Magnetic moments of BaHoCo4O7 (Cmc21)

The starting structure is Materials Project mp-17703.

VASP relaxed the atoms and the lattice in PBE+U, with PBE PAW potentials (O, Co, Ba_sv_GW, Ho_3), a 520 eV cutoff, Gaussian smearing of 0.05 eV, U = 3.32 eV on Co d and 4×4×2 k-points along the computed cell's own vectors. r2SCAN was run once at that geometry, with no U, from the same starting spins. The spins are collinear and spin–orbit coupling is left out, so no moment has an orbital part. An atom's moment is the part within a sphere round it, so the atoms' moments needn't add up to the cell's. In a test, such moments on V to Ni lay typically 0.2 to 0.4 μB from measured ordered moments. In a test, a search of spin orders like the one below ended with antiparallel spins for three in four known antiferromagnets, and with parallel ones for seven in eight ferromagnets.

Computing times, on virtual CPUs of a shared Intel Xeon server
Method | k-points | Work | Runs | Total CPU time
PBE+U (VASP) | 4×4×2 | 1 cell of 26 atoms, relaxed | 44 | 48 h
r2SCAN (VASP) | 4×4×2 | 1 cell of 26 atoms, fixed geometry | 1 | 6.4 h
A total includes any relaxation, mostly from another method's geometry, and further runs for band edges, spin states, other properties or references, whose cells and meshes can differ.

A machine-learned potential finds that the relaxed structure, once disturbed, distorts and gains about 6 meV per atom or more. The 4f electrons of Ho are frozen in the core, as in Ho³⁺, so no computed moment includes theirs. By Hund's rules the free ion has 10 μB, from spin and orbit together, and a crystal's field can lower that. The PBE+U formation energy is against the pure elements, each relaxed by the same method but with no U on Co. It includes the fitted corrections of Wang et al. (2021) that the Materials Project uses: −0.687 eV for each O and −1.638 eV for each Co. In a test on known compounds, such values lay typically 0.05 eV per atom from measured enthalpies, and over 0.18 in one case of ten. It doesn't show whether the crystal is stable against other compounds.

The crystal is orthorhombic, Cmc21 (No. 36), with a = 6.395 Å, b = 10.994 Å, c = 10.327 Å. These and the sites are of the conventional cell, and the computed one has 26 atoms.

Element | Site | Position | Spin moment in PBE+U, without the 4f electrons of Ho (μB) | Spin moment in r2SCAN, without the 4f electrons of Ho (μB)
O | 8b | 0.2506, 0.0669, 0.4974 | 0.14 | 0.11
O | 4a | 0, 0.1651, 0.9919 | 0.22 | 0.25
O | 4a | 0, 0.0028, 0.7553 | 0.10 | 0.08
O | 8b | 0.2639, 0.2383, 0.2335 | 0.01 | 0.02
O | 4a | 0, 0.4904, 0.2536 | −0.10 | −0.16
Co | 8b | 0.2490, 0.4084, 0.1880 | −2.57 | −2.50
Co | 4a | 0, 0.1660, 0.1841 | 2.63 | 2.60
Co | 4a | 0, 0.0010, 0.4411 | 2.94 | 2.80
Ba | 4a | 0, 0.6478, 0.0151 | 0.00 | 0.00
Ho | 4a | 0, 0.6639, 0.3692 | 0.03 | 0.02

Net spin moment of the 26-atom cell, without the 4f electrons of Ho: PBE+U gives 2.00 μB, r2SCAN gives 1.75 μB
Formation energy: PBE+U gives −2.123 eV/atom
Volume: PBE+U gives 13.96 Å³ per atom

In PBE+U the state given has antiparallel spins that don't cancel, and a gap at the computed k-points. Its spins started with sizes of 0.6 μB on Co. The crystal was first relaxed from a start with parallel spins, and two other patterns of signs were then tried at that geometry. The lower lay 82 meV per atom of Co below the first state, so it was relaxed in its turn and is the one given. The first had parallel spins, with a net moment of 22.00 μB for this cell. An order that wasn't tried may lie lower. The relaxation kept the symmetry of the atoms and their starting spins. Any distortions of under 0.02 Å were then averaged out. The crystal started in the space group P63mc and ended in Cmc21. That change may belong to this one state at 0 K, and need not be seen in a sample.